Relaxed structures: Al3NPAs

A uniaxial stress strained Al3NPAs along [010]. Positive strain is tensile. Indices refer to the conventional cell of the ordered crystal (Imm2). On the tetragonal axes of the simpler crystal in which P and As aren't told apart, [010] is of the type <100>. The atoms and the rest of the lattice relaxed, so that the only stress is the imposed one.

Al3NPAs (Imm2), relaxed in LAK (VASP):
{"group": "Imm2", "cell": {"a": 3.69, "b": 3.696, "c": 15.309}, "sites": [["Al", "2a", 0, 0, 0.3097], ["Al", "2a", 0, 0, 0.6949], ["Al", "2a", 0, 0, 0.9954], ["As", "2b", 0, 0.5, 0.0948], ["N", "2b", 0, 0.5, 0.7527], ["P", "2b", 0, 0.5, 0.4025]]}

Al3NPAs (Imm2), relaxed in vdW-DF-C09 (SIESTA):
{"group": "Imm2", "cell": {"a": 3.712, "b": 3.716, "c": 15.196}, "sites": [["Al", "2a", 0, 0, 0.3083], ["Al", "2a", 0, 0, 0.696], ["Al", "2a", 0, 0, 0.9957], ["As", "2b", 0, 0.5, 0.0956], ["N", "2b", 0, 0.5, 0.7525], ["P", "2b", 0, 0.5, 0.4019]]}

Al3NPAs (Imm2), -1% uniaxial strain along [010], relaxed in r2SCAN (VASP):
{"group": "Imm2", "cell": {"a": 3.642, "b": 3.677, "c": 15.233}, "sites": [["Al", "2a", 0, 0, 0.0044], ["Al", "2a", 0, 0, 0.3048], ["Al", "2a", 0, 0, 0.6914], ["As", "2b", 0, 0.5, 0.4045], ["N", "2b", 0, 0.5, 0.7476], ["P", "2b", 0, 0.5, 0.0973]]}

Al3NPAs (Imm2), -1% uniaxial strain along [010], relaxed in PBEsol (VASP):
{"group": "Imm2", "cell": {"a": 3.657, "b": 3.689, "c": 15.115}, "sites": [["Al", "2a", 0, 0, 0.0047], ["Al", "2a", 0, 0, 0.3031], ["Al", "2a", 0, 0, 0.6929], ["As", "2b", 0, 0.5, 0.4038], ["N", "2b", 0, 0.5, 0.7474], ["P", "2b", 0, 0.5, 0.0981]]}

Al3NPAs (Imm2), -1% uniaxial strain along [010], relaxed in LAK (VASP):
{"group": "Imm2", "cell": {"a": 3.659, "b": 3.691, "c": 15.389}, "sites": [["Al", "2a", 0, 0, 0.0048], ["Al", "2a", 0, 0, 0.3055], ["Al", "2a", 0, 0, 0.6903], ["As", "2b", 0, 0.5, 0.405], ["N", "2b", 0, 0.5, 0.7474], ["P", "2b", 0, 0.5, 0.097]]}

Al3NPAs (Imm2), -1% uniaxial strain along [010], relaxed in vdW-DF-C09 (SIESTA):
{"group": "Imm2", "cell": {"a": 3.679, "b": 3.713, "c": 15.292}, "sites": [["Al", "2a", 0, 0, 0.0045], ["Al", "2a", 0, 0, 0.3047], ["Al", "2a", 0, 0, 0.6916], ["As", "2b", 0, 0.5, 0.4042], ["N", "2b", 0, 0.5, 0.7475], ["P", "2b", 0, 0.5, 0.0975]]}

Al3NPAs (Imm2), -0.5% uniaxial strain along [010], relaxed in r2SCAN (VASP):
{"group": "Imm2", "cell": {"a": 3.661, "b": 3.676, "c": 15.189}, "sites": [["Al", "2a", 0, 0, 0.0043], ["Al", "2a", 0, 0, 0.3046], ["Al", "2a", 0, 0, 0.6915], ["As", "2b", 0, 0.5, 0.4045], ["N", "2b", 0, 0.5, 0.7476], ["P", "2b", 0, 0.5, 0.0976]]}

Al3NPAs (Imm2), -0.5% uniaxial strain along [010], relaxed in PBEsol (VASP):
{"group": "Imm2", "cell": {"a": 3.675, "b": 3.689, "c": 15.067}, "sites": [["Al", "2b", 0, 0.5, 0.0046], ["Al", "2b", 0, 0.5, 0.3027], ["Al", "2b", 0, 0.5, 0.693], ["As", "2a", 0, 0, 0.4039], ["N", "2a", 0, 0, 0.7474], ["P", "2a", 0, 0, 0.0984]]}

Al3NPAs (Imm2), -0.5% uniaxial strain along [010], relaxed in LAK (VASP):
{"group": "Imm2", "cell": {"a": 3.677, "b": 3.69, "c": 15.35}, "sites": [["Al", "2b", 0, 0.5, 0.0047], ["Al", "2b", 0, 0.5, 0.3053], ["Al", "2b", 0, 0.5, 0.6903], ["As", "2a", 0, 0, 0.4051], ["N", "2a", 0, 0, 0.7474], ["P", "2a", 0, 0, 0.0972]]}

Al3NPAs (Imm2), -0.5% uniaxial strain along [010], relaxed in vdW-DF-C09 (SIESTA):
{"group": "Imm2", "cell": {"a": 3.697, "b": 3.713, "c": 15.245}, "sites": [["Al", "2b", 0, 0.5, 0.0044], ["Al", "2b", 0, 0.5, 0.3044], ["Al", "2b", 0, 0.5, 0.6916], ["As", "2a", 0, 0, 0.4043], ["N", "2a", 0, 0, 0.7475], ["P", "2a", 0, 0, 0.0978]]}

Al3NPAs (Imm2), +0.5% uniaxial strain along [010], relaxed in r2SCAN (VASP):
{"group": "Imm2", "cell": {"a": 3.675, "b": 3.697, "c": 15.101}, "sites": [["Al", "2a", 0, 0, 0.3084], ["Al", "2a", 0, 0, 0.696], ["Al", "2a", 0, 0, 0.9959], ["As", "2b", 0, 0.5, 0.0953], ["N", "2b", 0, 0.5, 0.7524], ["P", "2b", 0, 0.5, 0.4019]]}

Al3NPAs (Imm2), +0.5% uniaxial strain along [010], relaxed in PBEsol (VASP):
{"group": "Imm2", "cell": {"a": 3.687, "b": 3.712, "c": 14.97}, "sites": [["Al", "2b", 0, 0.5, 0.3068], ["Al", "2b", 0, 0.5, 0.698], ["Al", "2b", 0, 0.5, 0.9957], ["As", "2a", 0, 0, 0.096], ["N", "2a", 0, 0, 0.7526], ["P", "2a", 0, 0, 0.4009]]}

Al3NPAs (Imm2), +0.5% uniaxial strain along [010], relaxed in LAK (VASP):
{"group": "Imm2", "cell": {"a": 3.689, "b": 3.714, "c": 15.269}, "sites": [["Al", "2a", 0, 0, 0.3096], ["Al", "2a", 0, 0, 0.6952], ["Al", "2a", 0, 0, 0.9955], ["As", "2b", 0, 0.5, 0.0947], ["N", "2b", 0, 0.5, 0.7527], ["P", "2b", 0, 0.5, 0.4023]]}

Al3NPAs (Imm2), +0.5% uniaxial strain along [010], relaxed in vdW-DF-C09 (SIESTA):
{"group": "Imm2", "cell": {"a": 3.712, "b": 3.734, "c": 15.149}, "sites": [["Al", "2b", 0, 0.5, 0.3082], ["Al", "2b", 0, 0.5, 0.6963], ["Al", "2b", 0, 0.5, 0.9958], ["As", "2a", 0, 0, 0.0955], ["N", "2a", 0, 0, 0.7525], ["P", "2a", 0, 0, 0.4016]]}

Al3NPAs (Imm2), +1% uniaxial strain along [010], relaxed in r2SCAN (VASP):
{"group": "Imm2", "cell": {"a": 3.675, "b": 3.716, "c": 15.056}, "sites": [["Al", "2a", 0, 0, 0.3083], ["Al", "2a", 0, 0, 0.6963], ["Al", "2a", 0, 0, 0.996], ["As", "2b", 0, 0.5, 0.0952], ["N", "2b", 0, 0.5, 0.7524], ["P", "2b", 0, 0.5, 0.4016]]}

Al3NPAs (Imm2), +1% uniaxial strain along [010], relaxed in PBEsol (VASP):
{"group": "Imm2", "cell": {"a": 3.687, "b": 3.73, "c": 14.921}, "sites": [["Al", "2a", 0, 0, 0.3067], ["Al", "2a", 0, 0, 0.6984], ["Al", "2a", 0, 0, 0.9958], ["As", "2b", 0, 0.5, 0.0959], ["N", "2b", 0, 0.5, 0.7526], ["P", "2b", 0, 0.5, 0.4006]]}

Al3NPAs (Imm2), +1% uniaxial strain along [010], relaxed in LAK (VASP):
{"group": "Imm2", "cell": {"a": 3.688, "b": 3.733, "c": 15.228}, "sites": [["Al", "2a", 0, 0, 0.3096], ["Al", "2a", 0, 0, 0.6954], ["Al", "2a", 0, 0, 0.9956], ["As", "2b", 0, 0.5, 0.0946], ["N", "2b", 0, 0.5, 0.7527], ["P", "2b", 0, 0.5, 0.402]]}

Al3NPAs (Imm2), +1% uniaxial strain along [010], relaxed in vdW-DF-C09 (SIESTA):
{"group": "Imm2", "cell": {"a": 3.711, "b": 3.753, "c": 15.101}, "sites": [["Al", "2a", 0, 0, 0.3081], ["Al", "2a", 0, 0, 0.6966], ["Al", "2a", 0, 0, 0.9959], ["As", "2b", 0, 0.5, 0.0954], ["N", "2b", 0, 0.5, 0.7525], ["P", "2b", 0, 0.5, 0.4013]]}

Al3NPAs (Imm2), +1% uniaxial strain along [010], other dimensions held, relaxed in r2SCAN (VASP):
{"group": "Imm2", "cell": {"a": 3.676, "b": 3.716, "c": 15.146}, "sites": [["Al", "2b", 0, 0.5, 0.3087], ["Al", "2b", 0, 0.5, 0.6959], ["Al", "2b", 0, 0.5, 0.996], ["As", "2a", 0, 0, 0.0951], ["N", "2a", 0, 0, 0.7524], ["P", "2a", 0, 0, 0.4018]]}

Al3NPAs (Imm2), +1% uniaxial strain along [010], other dimensions held, relaxed in PBEsol (VASP):
{"group": "Imm2", "cell": {"a": 3.688, "b": 3.73, "c": 15.019}, "sites": [["Al", "2a", 0, 0, 0.3071], ["Al", "2a", 0, 0, 0.6979], ["Al", "2a", 0, 0, 0.9958], ["As", "2b", 0, 0.5, 0.0958], ["N", "2b", 0, 0.5, 0.7526], ["P", "2b", 0, 0.5, 0.4009]]}

Al3NPAs (Imm2), +1% uniaxial strain along [010], other dimensions held, relaxed in LAK (VASP):
{"group": "Imm2", "cell": {"a": 3.689, "b": 3.733, "c": 15.31}, "sites": [["Al", "2b", 0, 0.5, 0.3099], ["Al", "2b", 0, 0.5, 0.6951], ["Al", "2b", 0, 0.5, 0.9956], ["As", "2a", 0, 0, 0.0945], ["N", "2a", 0, 0, 0.7527], ["P", "2a", 0, 0, 0.4022]]}

Al3NPAs (Imm2), +1% uniaxial strain along [010], other dimensions held, relaxed in vdW-DF-C09 (SIESTA):
{"group": "Imm2", "cell": {"a": 3.712, "b": 3.753, "c": 15.197}, "sites": [["Al", "2a", 0, 0, 0.3085], ["Al", "2a", 0, 0, 0.6962], ["Al", "2a", 0, 0, 0.9959], ["As", "2b", 0, 0.5, 0.0953], ["N", "2b", 0, 0.5, 0.7525], ["P", "2b", 0, 0.5, 0.4016]]}
